Crystal record: Ru2Co2CuAl5 (P2/m)

This crystal was modelled from Ru2Ni2CuAl5 (P2/m; itself made from RuAl by substitution) by replacing Ni by Co.

How was it computed?
Structure relaxed by PBEsol in the program GPAW. Relaxed separately: the machine-learned potential MACE-MPA-0 and PBE (VASP).

Computing times, on virtual CPUs of a shared server
Method | k-points | One run
PBEsol (GPAW) | 6×11×5 | 1.7 min on 8 CPUs
PBE (VASP) | 6×11×5 | not given
MACE-MPA-0 | n/a | under 1 s on 1 CPU
One run is the wall time to compute the 10-atom cell from scratch, at fixed geometry with those k-points, plus any analysis of its bands, orbitals and charges, which differs between methods.

The density of states is a broadened average over interpolated bands, and can be 20% or more from the value at the Fermi level itself. The properties listed below are for a state with no moment on Co.

Where are the atoms?
Monoclinic, P2/m (No. 10), with a = 6.433 Å, b = 2.951 Å, c = 6.572 Å, β = 91.9°
Al 2m (0.095, 0, 0.815), 2m (0.309, 0, 0.389), 1d (1/2, 0, 0)
Co 2n (0.197, 1/2, 0.102)
Cu 1f (0, 1/2, 1/2)
Ru 2n (0.614, 1/2, 0.300)

What does the calculation predict?
Property | Method and value
Formation energy (eV/atom) | PBEsol gives −0.571, MACE-MPA-0 gives −0.589, PBE gives −0.579
Volume per atom (Å³) | PBEsol gives 12.47, MACE-MPA-0 gives 12.75, PBE gives 12.79
Bulk modulus (GPa) | MACE-MPA-0 gives 175
Density of states at E_F (states/eV per atom) | PBEsol gives 0.38, PBE gives 0.39

It has no band gap in PBEsol, and the states at the Fermi level are mainly Co d and Ru d.

What is known of its stability?
At 0 K, MACE-MPA-0 finds no imaginary vibration in a supercell of 20 atoms.